Crystal record: SbGaO3 (Pcca)

This crystal was modelled from BiGaO3 (Pcca) by replacing Bi by Sb.

How was it computed?
We optimised the atoms and lattice with plane-wave r2SCAN in our DFT code, keeping the symmetry. We then ran the hybrid HSE06 (VASP) on the result. For comparison we relaxed it with PBEsol (our DFT code) and the machine-learned potential MACE-MPA-0+D3(BJ).

Computing times, on virtual CPUs of a shared AMD EPYC server
Method | k-points | One run
r2SCAN (our DFT code) | 4×4×2 | 46 s on 1 CPU
PBEsol (our DFT code) | 4×4×2 | 35 s on 1 CPU
r2SCAN+D3(BJ)-ATM (our DFT code) | 4×4×2 | 45 s on 1 CPU
mTASK (VASP) | 4×4×2 | not given
HSE06 (VASP) | 2×3×1 | not given
N12-SX (VASP) | 2×3×1 | not given
MACE-MPA-0+D3(BJ) | n/a | under 1 s on 1 CPU
One run is the wall time to compute the 20-atom cell from scratch, at fixed geometry with those k-points, plus any analysis of its bands, orbitals and charges, which differs between methods.

A machine-learned potential finds that this structure, once disturbed, distorts and gains at least 6 meV per atom. Spin-orbit coupling is left out of the properties listed below, though the crystal holds Sb.

What does the calculation predict?
Band gap (eV): r2SCAN gives 1.99, HSE06 gives 2.71, PBEsol gives 1.43
Formation energy (eV/atom): r2SCAN gives −1.681, PBEsol gives −1.593, MACE-MPA-0+D3(BJ) gives −1.778
Volume per atom (Å³): r2SCAN gives 13.39, PBEsol gives 13.26, MACE-MPA-0+D3(BJ) gives 13.61
Harmonic-mean electron mass (m_e): r2SCAN gives 0.375, PBEsol gives 0.347
Harmonic-mean hole mass (m_e): r2SCAN gives 1.02, PBEsol gives 0.99
Long-wavelength refractive index: r2SCAN gives 2.17, PBEsol gives 2.30

In r2SCAN the gap is direct; the valence edge is mainly O p and Sb s.

What is known of its stability?
At 0 K, r2SCAN finds it unstable, with imaginary vibration at the zone centre (down to 98i cm⁻¹).

Where are the atoms?
The crystal is orthorhombic, Pcca (No. 54), with a = 5.338 Å, b = 5.042 Å, c = 9.947 Å. Its sites are O 4c (0, 0.627, 1/4), 8f (0.093, 0.227, 0.044); Ga 4e (1/4, 1/2, 0.142); Sb 4d (1/4, 0, 0.397). Ga has 4 O at 1.83 to 1.88 Å; Sb has 6 O at 2.04 to 2.73 Å.